Relaxed structures: H4CdZnO4

Sheets with different numbers of (100) layers were taken from layered H4CdZnO4, stacked as in the bulk. Indices refer to the conventional cell of the ordered crystal (P2/m). On the hexagonal axes of the simpler crystal in which Zn and Cd aren't told apart, (100) is of the type {0001}. Each sheet stands free in vacuum, and its atoms and in-plane lattice relaxed.

A sheet of H4CdZnO4 (P2/m), 1 layer, relaxed in r2SCAN+D3(BJ) (VASP):
10
Lattice="5.828 0 0 0 3.3121 0 0 0 17.135" pbc="T T F"
H 1.185 1.656 6.514
H 3.728 0 6.557
O 3.783 0 7.518
O 1.137 1.656 7.475
Cd 0 0 8.567
Zn 2.914 1.656 8.567
O 2.045 0 9.617
O 4.691 1.656 9.66
H 2.1 0 10.578
H 4.643 1.656 10.621

A sheet of H4CdZnO4 (P2/m), 1 layer, relaxed in rev-vdW-DF2 (VASP):
10
Lattice="5.8815 0 0 0 3.354 0 0 0 17.135" pbc="T T F"
H 3.777 0 6.545
H 1.187 1.677 6.51
O 3.819 0 7.518
O 1.141 1.677 7.481
Cd 0 0 8.567
Zn 2.941 1.677 8.567
O 2.063 0 9.617
O 4.74 1.677 9.654
H 2.105 0 10.59
H 4.694 1.677 10.625

A sheet of H4CdZnO4 (P2/m), 2 layers, relaxed in r2SCAN+D3(BJ) (VASP):
20
Lattice="5.8298 0 0 0 3.3144 0 0 0 21.7189" pbc="T T F"
H 1.232 1.657 6.502
H 3.692 0 6.575
O 3.78 0 7.533
O 1.161 1.657 7.461
Cd 0.009 0 8.533
Zn 2.922 1.657 8.595
O 2.036 0 9.632
O 4.723 1.657 9.655
H 2.023 0 10.6
H 4.733 1.657 10.621
H 3.809 0 11.119
H 1.098 1.657 11.097
O 3.796 0 12.087
O 1.109 1.657 12.064
Zn 2.909 1.657 13.124
Cd 5.822 0 13.186
O 2.052 0 14.186
O 4.671 1.657 14.258
H 2.14 0 15.144
H 4.599 1.657 15.217

A sheet of H4CdZnO4 (P2/m), 2 layers, relaxed in rev-vdW-DF2 (VASP):
20
Lattice="5.886 0 0 0 3.3576 0 0 0 21.7189" pbc="T T F"
H 3.752 0 6.545
H 1.233 1.679 6.481
O 3.823 0 7.516
O 1.168 1.679 7.451
Cd 0.013 0 8.519
Zn 2.955 1.679 8.574
O 2.058 0 9.617
O 4.776 1.679 9.635
H 2.042 0 10.596
H 4.784 1.679 10.613
H 3.846 0 11.123
H 1.104 1.679 11.106
O 3.83 0 12.102
O 1.112 1.679 12.084
Zn 2.933 1.679 13.145
Cd 5.874 0 13.2
O 2.065 0 14.203
O 4.72 1.679 14.268
H 2.136 0 15.174
H 4.655 1.679 15.238
